Relaxed structures: In3GaTeSe3

In In3GaTeSe3, one Te atom in 4 was replaced by Sb or Bi. All runs used one cell of 32 atoms, in which the atoms and the lattice relaxed.

In3GaTeSe3 (P3m1), relaxed in PBE+D3(BJ) (VASP):
{"group": "P3m1", "cell": {"a": 4.041, "c": 16.753}, "sites": [["Ga", "1b", "1/3", "2/3", 0.1597], ["In", "1a", 0, 0, 0.6716], ["In", "1a", 0, 0, 0.8384], ["In", "1b", "1/3", "2/3", 0.3161], ["Se", "1a", 0, 0, 0.0963], ["Se", "1b", "1/3", "2/3", 0.5946], ["Se", "1b", "1/3", "2/3", 0.9149], ["Te", "1a", 0, 0, 0.4084]]}

Sb substituting for Te in In3GaTeSe3 (P3m1), 1 in 4, spin-polarized, relaxed in PBE+D3(BJ) (VASP):
{"group": "P3m1", "cell": {"a": 8.003, "c": 16.913}, "sites": [["Ga", "1c", "2/3", "1/3", 0.8405], ["Ga", "3d", 0.166, 0.332, 0.8407], ["In", "1a", 0, 0, 0.1619], ["In", "1a", 0, 0, 0.3271], ["In", "1c", "2/3", "1/3", 0.6853], ["In", "3d", 0.1566, 0.3131, 0.6858], ["In", "3d", 0.5003, 0.0005, 0.1621], ["In", "3d", 0.5004, 0.0008, 0.3273], ["Sb", "1a", 0, 0, 0.5775], ["Se", "1a", 0, 0, 0.9064], ["Se", "1c", "2/3", "1/3", 0.0847], ["Se", "1c", "2/3", "1/3", 0.4055], ["Se", "3d", 0.1668, 0.3336, 0.4049], ["Se", "3d", 0.1668, 0.3336, 0.0852], ["Se", "3d", 0.5002, 0.0004, 0.9043], ["Te", "3d", 0.0038, 0.5019, 0.5935]]}

Bi substituting for Te in In3GaTeSe3 (P3m1), 1 in 4, spin-polarized, relaxed in PBE+D3(BJ) (VASP):
{"group": "P3m1", "cell": {"a": 8.011, "c": 16.951}, "sites": [["Bi", "1a", 0, 0, 0.5708], ["Ga", "1c", "2/3", "1/3", 0.8407], ["Ga", "3d", 0.1657, 0.3313, 0.842], ["In", "1a", 0, 0, 0.1607], ["In", "1a", 0, 0, 0.3254], ["In", "1c", "2/3", "1/3", 0.6858], ["In", "3d", 0.1556, 0.3112, 0.6874], ["In", "3d", 0.5005, 0.001, 0.1618], ["In", "3d", 0.501, 0.002, 0.3267], ["Se", "1a", 0, 0, 0.9077], ["Se", "1c", "2/3", "1/3", 0.0843], ["Se", "1c", "2/3", "1/3", 0.4055], ["Se", "3d", 0.1666, 0.3332, 0.4036], ["Se", "3d", 0.1672, 0.3343, 0.0851], ["Se", "3d", 0.5003, 0.0007, 0.9045], ["Te", "3d", 0.0049, 0.5024, 0.5953]]}
